Relaxed structures: Mg3RhIn3

In Mg3RhIn3, one In atom in 12 was replaced by Zn or Ga. All runs used one cell of 28 atoms, in which the atoms and the lattice relaxed.

Mg3RhIn3 (P63/mmc), relaxed in r2SCAN (VASP):
{"group": "P6_3/mmc", "cell": {"a": 8.705, "c": 4.429}, "sites": [["In", "6h", 0.15, 0.3001, 0.25], ["Mg", "6h", 0.1144, 0.5572, 0.75], ["Rh", "2c", "1/3", "2/3", 0.25]]}

Mg3RhIn3 (P63/mmc), relaxed in PBEsol (VASP):
{"group": "P6_3/mmc", "cell": {"a": 8.634, "c": 4.429}, "sites": [["In", "6h", 0.1487, 0.2973, 0.75], ["Mg", "6h", 0.1137, 0.5569, 0.25], ["Rh", "2d", "1/3", "2/3", 0.75]]}

Mg3RhIn3 (P63/mmc), relaxed in optPBE-vdW (VASP):
{"group": "P6_3/mmc", "cell": {"a": 8.879, "c": 4.451}, "sites": [["In", "6h", 0.151, 0.3021, 0.75], ["Mg", "6h", 0.1161, 0.5581, 0.25], ["Rh", "2d", "1/3", "2/3", 0.75]]}

Zn substituting for In in Mg3RhIn3 (P63/mmc), 1 in 12, relaxed in r2SCAN (VASP):
{"group": "Amm2", "cell": {"a": 8.902, "b": 8.54, "c": 14.992}, "sites": [["In", "2b", 0.5, 0, 0.1471], ["In", "4c", 0.2509, 0, 0.8485], ["In", "4d", 0, 0.2178, 0.9252], ["In", "4e", 0.5, 0.2211, 0.9263], ["In", "8f", 0.2408, 0.2134, 0.0751], ["Mg", "2a", 0, 0, 0.554], ["Mg", "2b", 0.5, 0, 0.5573], ["Mg", "4c", 0.252, 0, 0.4443], ["Mg", "4d", 0, 0.1685, 0.718], ["Mg", "4e", 0.5, 0.1674, 0.7206], ["Mg", "8f", 0.2481, 0.1648, 0.2786], ["Rh", "2a", 0, 0, 0.3359], ["Rh", "2b", 0.5, 0, 0.3317], ["Rh", "4c", 0.2498, 0, 0.664], ["Zn", "2a", 0, 0, 0.1657]]}

Zn substituting for In in Mg3RhIn3 (P63/mmc), 1 in 12, relaxed in PBEsol (VASP):
{"group": "Amm2", "cell": {"a": 8.911, "b": 8.464, "c": 14.862}, "sites": [["In", "2b", 0.5, 0, 0.1455], ["In", "4c", 0.2511, 0, 0.8499], ["In", "4d", 0, 0.2161, 0.9254], ["In", "4e", 0.5, 0.2191, 0.9274], ["In", "8f", 0.2399, 0.2109, 0.0745], ["Mg", "2a", 0, 0, 0.5536], ["Mg", "2b", 0.5, 0, 0.5572], ["Mg", "4c", 0.2521, 0, 0.4448], ["Mg", "4d", 0, 0.169, 0.7182], ["Mg", "4e", 0.5, 0.1681, 0.7209], ["Mg", "8f", 0.2481, 0.1654, 0.2784], ["Rh", "2a", 0, 0, 0.3358], ["Rh", "2b", 0.5, 0, 0.3317], ["Rh", "4c", 0.2496, 0, 0.664], ["Zn", "2a", 0, 0, 0.1638]]}

Zn substituting for In in Mg3RhIn3 (P63/mmc), 1 in 12, relaxed in optPBE-vdW (VASP):
{"group": "Amm2", "cell": {"a": 8.953, "b": 8.708, "c": 15.299}, "sites": [["In", "2b", 0.5, 0, 0.1489], ["In", "4c", 0.2514, 0, 0.8461], ["In", "4d", 0, 0.2179, 0.9243], ["In", "4e", 0.5, 0.2226, 0.9259], ["In", "8f", 0.2403, 0.2141, 0.0757], ["Mg", "2a", 0, 0, 0.5538], ["Mg", "2b", 0.5, 0, 0.5581], ["Mg", "4c", 0.2527, 0, 0.4439], ["Mg", "4d", 0, 0.1668, 0.7169], ["Mg", "4e", 0.5, 0.1665, 0.7196], ["Mg", "8f", 0.2478, 0.1638, 0.2797], ["Rh", "2a", 0, 0, 0.3377], ["Rh", "2b", 0.5, 0, 0.3319], ["Rh", "4c", 0.2496, 0, 0.6629], ["Zn", "2a", 0, 0, 0.1688]]}

Ga substituting for In in Mg3RhIn3 (P63/mmc), 1 in 12, relaxed in r2SCAN (VASP):
{"group": "Amm2", "cell": {"a": 8.861, "b": 8.57, "c": 15.109}, "sites": [["Ga", "2a", 0, 0, 0.1652], ["In", "2b", 0.5, 0, 0.15], ["In", "4c", 0.2498, 0, 0.848], ["In", "4d", 0, 0.2226, 0.9243], ["In", "4e", 0.5, 0.2209, 0.9253], ["In", "8f", 0.2412, 0.2154, 0.0757], ["Mg", "2a", 0, 0, 0.5568], ["Mg", "2b", 0.5, 0, 0.5558], ["Mg", "4c", 0.2494, 0, 0.4436], ["Mg", "4d", 0, 0.1685, 0.7194], ["Mg", "4e", 0.5, 0.1658, 0.7188], ["Mg", "8f", 0.2507, 0.1654, 0.2791], ["Rh", "2a", 0, 0, 0.3311], ["Rh", "2b", 0.5, 0, 0.3341], ["Rh", "4c", 0.2492, 0, 0.6645]]}

Ga substituting for In in Mg3RhIn3 (P63/mmc), 1 in 12, relaxed in PBEsol (VASP):
{"group": "Amm2", "cell": {"a": 8.866, "b": 8.502, "c": 14.97}, "sites": [["Ga", "2a", 0, 0, 0.1628], ["In", "2b", 0.5, 0, 0.1482], ["In", "4c", 0.25, 0, 0.8497], ["In", "4d", 0, 0.221, 0.9247], ["In", "4e", 0.5, 0.2192, 0.9264], ["In", "8f", 0.2408, 0.2136, 0.0749], ["Mg", "2a", 0, 0, 0.5564], ["Mg", "2b", 0.5, 0, 0.5557], ["Mg", "4c", 0.2496, 0, 0.444], ["Mg", "4d", 0, 0.1686, 0.7198], ["Mg", "4e", 0.5, 0.1663, 0.7194], ["Mg", "8f", 0.2507, 0.1658, 0.2787], ["Rh", "2a", 0, 0, 0.3309], ["Rh", "2b", 0.5, 0, 0.3339], ["Rh", "4c", 0.2491, 0, 0.6647]]}

Ga substituting for In in Mg3RhIn3 (P63/mmc), 1 in 12, relaxed in optPBE-vdW (VASP):
{"group": "Amm2", "cell": {"a": 8.917, "b": 8.747, "c": 15.389}, "sites": [["Ga", "2a", 0, 0, 0.1656], ["In", "2b", 0.5, 0, 0.1515], ["In", "4c", 0.2502, 0, 0.8466], ["In", "4d", 0, 0.2241, 0.9238], ["In", "4e", 0.5, 0.2225, 0.9252], ["In", "8f", 0.2414, 0.2171, 0.0762], ["Mg", "2a", 0, 0, 0.5577], ["Mg", "2b", 0.5, 0, 0.5562], ["Mg", "4c", 0.2491, 0, 0.4429], ["Mg", "4d", 0, 0.167, 0.7192], ["Mg", "4e", 0.5, 0.1646, 0.7181], ["Mg", "8f", 0.2511, 0.1641, 0.2797], ["Rh", "2a", 0, 0, 0.331], ["Rh", "2b", 0.5, 0, 0.3347], ["Rh", "4c", 0.2492, 0, 0.6642]]}
